Relaxed structures: HfVO4

The outermost plane of O on both faces of a (110) film of HfVO4 was replaced by S or Se. The film has 18 atoms in its cell. They relaxed, at the in-plane lattice that an earlier step gave it.

A (110) film of HfVO4, about 7 Å thick ({100} on the underlying tetragonal axes), spin-polarized, relaxed in PBE:
18
Lattice="5.6327 0.0001 0 -2.2957 5.1436 0 0 0 19.6053" pbc="T T F"
O 2.262 2.367 6.464
O -1.804 4.653 6.471
V 2.677 3.775 7.427
Hf 0.847 1.3 7.519
O 4.678 0.53 8.192
O 0.799 3.194 8.335
O 1.941 0.505 8.905
O 3.664 3.18 8.857
Hf 3.637 1.264 9.803
V -0.337 3.821 9.803
O -0.259 2.07 10.748
O 1.338 4.55 10.7
O -1.374 4.603 11.27
O 2.542 1.916 11.414
Hf 2.51 3.875 12.086
V 0.687 1.412 12.178
O 5.204 0.459 13.141
O 1.021 2.821 13.134

A (110) film of HfVO4, about 7 Å thick ({100} on the underlying tetragonal axes), with S for the outermost O, spin-polarized, relaxed in PBE:
18
Lattice="5.6327 0.0001 0 -2.2957 5.1436 0 0 0 19.6785" pbc="T T F"
S -1.897 4.792 5.859
S 2.597 2.069 6.085
V 2.611 3.73 7.535
Hf 0.738 1.352 7.609
O 4.713 0.44 8.313
O 0.877 3.293 8.274
O 3.716 3.163 8.872
O 1.908 0.52 8.951
Hf 3.618 1.236 9.839
V -0.305 3.87 9.839
O 1.366 4.526 10.728
O -0.295 2.11 10.807
O 2.445 1.911 11.366
O -1.315 4.715 11.404
V 0.673 1.333 12.144
Hf 2.603 3.797 12.069
S 4.795 0.643 13.593
S 1.185 2.793 13.819

A (110) film of HfVO4, about 7 Å thick ({100} on the underlying tetragonal axes), with Se for the outermost O, spin-polarized, relaxed in PBE:
18
Lattice="5.6327 0.0001 0 -2.2957 5.1436 0 0 0 19.6785" pbc="T T F"
Se -1.641 4.683 5.725
Se 2.542 2.12 5.816
Hf 0.741 1.356 7.588
V 2.588 3.757 7.578
O 4.693 0.451 8.256
O 0.873 3.257 8.321
O 1.906 0.532 8.937
O 3.689 3.138 8.885
Hf 3.611 1.225 9.839
V -0.316 3.855 9.839
O 1.377 4.529 10.741
O -0.306 2.076 10.793
O 2.463 1.898 11.422
O -1.346 4.696 11.358
V 0.707 1.323 12.1
Hf 2.605 3.802 12.091
Se 4.864 0.614 13.863
Se 0.981 2.982 13.953
